Relaxed structures: MoB2

In MoB2, one Mo atom in 8 was replaced by Fe, Re or Pb. All runs used one cell of 24 atoms, in which the atoms and the lattice relaxed.

Fe substituting for Mo in MoB2 (R-3m), 1 in 8, relaxed in r2SCAN:
{"group": "R3m", "cell": {"a": 5.992, "c": 20.733}, "sites": [["B", "3a", 0, 0, 0.1818], ["B", "3a", 0, 0, 0.3322], ["B", "3a", 0, 0, 0.6682], ["B", "3a", 0, 0, 0.8202], ["B", "9b", 0.0001, 0.5, 0.8186], ["B", "9b", 0.0021, 0.501, 0.667], ["B", "9b", 0.1673, 0.3347, 0.5158], ["B", "9b", 0.1679, 0.3358, 0.6647], ["Fe", "3a", 0, 0, 0.9214], ["Mo", "3a", 0, 0, 0.0749], ["Mo", "9b", 0.1674, 0.3348, 0.2578], ["Mo", "9b", 0.1682, 0.3363, 0.4098]]}

Fe substituting for Mo in MoB2 (R-3m), 1 in 8, relaxed in PBEsol:
{"group": "R3m", "cell": {"a": 5.967, "c": 20.648}, "sites": [["B", "3a", 0, 0, 0.182], ["B", "3a", 0, 0, 0.3321], ["B", "3a", 0, 0, 0.668], ["B", "3a", 0, 0, 0.8199], ["B", "9b", 0.0018, 0.5009, 0.6671], ["B", "9b", 0.1667, 0.3334, 0.1517], ["B", "9b", 0.1674, 0.3348, 0.5161], ["B", "9b", 0.168, 0.336, 0.6645], ["Fe", "3a", 0, 0, 0.922], ["Mo", "3a", 0, 0, 0.0749], ["Mo", "9b", 0.1673, 0.3346, 0.2579], ["Mo", "9b", 0.1681, 0.3362, 0.4097]]}

Fe substituting for Mo in MoB2 (R-3m), 1 in 8, relaxed in HSE06:
{"group": "R3m", "cell": {"a": 5.971, "c": 20.573}, "sites": [["B", "3a", 0, 0, 0.182], ["B", "3a", 0, 0, 0.3314], ["B", "3a", 0, 0, 0.6688], ["B", "3a", 0, 0, 0.8197], ["B", "9b", 0.0003, 0.5001, 0.8182], ["B", "9b", 0.0017, 0.5009, 0.6671], ["B", "9b", 0.1673, 0.3345, 0.665], ["B", "9b", 0.1673, 0.3347, 0.5162], ["Fe", "3a", 0, 0, 0.9216], ["Mo", "3a", 0, 0, 0.074], ["Mo", "9b", 0.1676, 0.3351, 0.4096], ["Mo", "9b", 0.1678, 0.3355, 0.2579]]}

Re substituting for Mo in MoB2 (R-3m), 1 in 8, relaxed in r2SCAN:
{"group": "R3m", "cell": {"a": 6.023, "c": 20.802}, "sites": [["B", "3a", 0, 0, 0.1818], ["B", "3a", 0, 0, 0.3321], ["B", "3a", 0, 0, 0.668], ["B", "3a", 0, 0, 0.8184], ["B", "9b", 0.0003, 0.5001, 0.6682], ["B", "9b", 0.0004, 0.5002, 0.8178], ["B", "9b", 0.0005, 0.5002, 0.3318], ["B", "9b", 0.1668, 0.3336, 0.5151], ["Mo", "3a", 0, 0, 0.9249], ["Mo", "9b", 0.0011, 0.5005, 0.9243], ["Mo", "9b", 0.1668, 0.3336, 0.4089], ["Re", "3a", 0, 0, 0.0764]]}

Re substituting for Mo in MoB2 (R-3m), 1 in 8, relaxed in PBEsol:
{"group": "R3m", "cell": {"a": 5.997, "c": 20.735}, "sites": [["B", "3a", 0, 0, 0.1821], ["B", "3a", 0, 0, 0.332], ["B", "3a", 0, 0, 0.6681], ["B", "3a", 0, 0, 0.8182], ["B", "9b", 0.0003, 0.5001, 0.8176], ["B", "9b", 0.0003, 0.5001, 0.6682], ["B", "9b", 0.0005, 0.5003, 0.3317], ["B", "9b", 0.1668, 0.3335, 0.5153], ["Mo", "3a", 0, 0, 0.9249], ["Mo", "9b", 0.0009, 0.5004, 0.9243], ["Mo", "9b", 0.1668, 0.3336, 0.4089], ["Re", "3a", 0, 0, 0.0765]]}

Re substituting for Mo in MoB2 (R-3m), 1 in 8, relaxed in HSE06:
{"group": "R3m", "cell": {"a": 6.002, "c": 20.656}, "sites": [["B", "3a", 0, 0, 0.1823], ["B", "3a", 0, 0, 0.3319], ["B", "3a", 0, 0, 0.6682], ["B", "3a", 0, 0, 0.818], ["B", "9b", 0.0002, 0.5001, 0.6683], ["B", "9b", 0.0002, 0.5001, 0.8174], ["B", "9b", 0.0007, 0.5004, 0.3315], ["B", "9b", 0.1669, 0.3337, 0.5155], ["Mo", "3a", 0, 0, 0.9252], ["Mo", "9b", 0.0013, 0.5007, 0.9245], ["Mo", "9b", 0.1668, 0.3336, 0.4088], ["Re", "3a", 0, 0, 0.0762]]}

Pb substituting for Mo in MoB2 (R-3m), 1 in 8, relaxed in r2SCAN:
{"group": "R3m", "cell": {"a": 6.053, "c": 21.579}, "sites": [["B", "3a", 0, 0, 0.195], ["B", "3a", 0, 0, 0.3318], ["B", "3a", 0, 0, 0.6704], ["B", "3a", 0, 0, 0.8169], ["B", "9b", 0.1675, 0.3351, 0.6615], ["B", "9b", 0.1679, 0.3357, 0.9962], ["B", "9b", 0.1693, 0.3386, 0.5131], ["B", "9b", 0.1827, 0.3653, 0.1565], ["Mo", "3a", 0, 0, 0.9222], ["Mo", "9b", 0.1675, 0.335, 0.4076], ["Mo", "9b", 0.1723, 0.3447, 0.2561], ["Pb", "3a", 0, 0, 0.0906]]}

Pb substituting for Mo in MoB2 (R-3m), 1 in 8, relaxed in PBEsol:
{"group": "R3m", "cell": {"a": 6.035, "c": 21.418}, "sites": [["B", "3a", 0, 0, 0.1835], ["B", "3a", 0, 0, 0.3298], ["B", "3a", 0, 0, 0.6684], ["B", "3a", 0, 0, 0.8051], ["B", "9b", 0.0017, 0.5008, 0.6717], ["B", "9b", 0.0021, 0.501, 0.3369], ["B", "9b", 0.0059, 0.5029, 0.8198], ["B", "9b", 0.033, 0.5165, 0.1773], ["Mo", "3a", 0, 0, 0.0775], ["Mo", "9b", 0.0008, 0.5004, 0.9261], ["Mo", "9b", 0.0108, 0.5054, 0.0769], ["Pb", "3a", 0, 0, 0.9098]]}

Pb substituting for Mo in MoB2 (R-3m), 1 in 8, relaxed in HSE06:
{"group": "R3m", "cell": {"a": 6.032, "c": 21.383}, "sites": [["B", "3a", 0, 0, 0.1949], ["B", "3a", 0, 0, 0.3317], ["B", "3a", 0, 0, 0.671], ["B", "3a", 0, 0, 0.8164], ["B", "9b", 0.1676, 0.3351, 0.6614], ["B", "9b", 0.1679, 0.3359, 0.9963], ["B", "9b", 0.1693, 0.3385, 0.5136], ["B", "9b", 0.1827, 0.3654, 0.1561], ["Mo", "3a", 0, 0, 0.9223], ["Mo", "9b", 0.1675, 0.335, 0.4075], ["Mo", "9b", 0.1726, 0.3453, 0.2563], ["Pb", "3a", 0, 0, 0.0902]]}
